Computed properties of NiPd5C2 (C2)

NiPd5C2 was modelled from Ni3C (R-3c) by replacing 83.3% of the Ni by Pd in an ordered pattern.

We optimised the atoms and lattice with plane-wave r2SCAN in our DFT code, keeping the symmetry. For comparison we relaxed it with the hybrid HSE06 (our DFT code), PBEsol (our DFT code) and the machine-learned potential PET-OMat-S.

Computing times, on virtual CPUs of a shared AMD EPYC server
Method | k-points | One run
r2SCAN (our DFT code) | 10×10×10 | 4.6 min on 1 CPU
r2SCAN (VASP) | 10×10×10 | not given
PBEsol (our DFT code) | 10×10×10 | 2.8 min on 1 CPU
r2SCAN+rVV10 (our DFT code) | 10×10×10 | 81 s on 2 CPUs
HSE06 (our DFT code) | 8×8×8 | 1.8 min on 8 CPUs
PET-OMat-S | n/a | under 1 s on 1 CPU
One run is the wall time to compute the 8-atom cell from scratch, at fixed geometry with those k-points, plus any analysis of its bands, orbitals and charges, which differs between methods.

The properties listed below are for a state with no moment on Ni. The formation energy's elemental references include diamond-cubic C. HSE06 tends to make a metal's bands too wide and its moments too large, so a GGA is often nearer to measurement. The density of states is a broadened average over interpolated bands, and can be 20% or more from the value at the Fermi level itself.

The crystal is monoclinic (C2). Its primitive cell in fractional coordinates:
a, b, c = 5.443, 5.586, 5.443 Å; α, β, γ = 53.47°, 55.47°, 53.47°
C 0.5118 0.4847 0.5171
C 0.9829 0.0153 0.9882
Pd 0.0811 0.4154 0.7611
Pd 0.9226 0.5839 0.2456
Pd 0.7389 0.0846 0.4189
Pd 0.2544 0.9161 0.5774
Pd 0.4137 0.75 0.0863
Ni 0.5947 0.25 0.9053

Method | Formation energy (eV/atom) | Volume per atom (Å³) | Bulk modulus (GPa) | Density of states within 0.4 eV of E_F (states/eV per atom)
r2SCAN | 0.148 | 12.61 | n/a | 0.41
HSE06 | 0.104 | 12.51 | n/a | 0.30
PBEsol | 0.136 | 12.30 | n/a | 0.45
PET-OMat-S | 0.149 | 12.85 | 153 | n/a

It has no band gap in r2SCAN. It has none in HSE06 either.

At 0 K, PET-OMat-S finds no imaginary vibration in a supercell of 64 atoms. In r2SCAN it is unstable against its elements.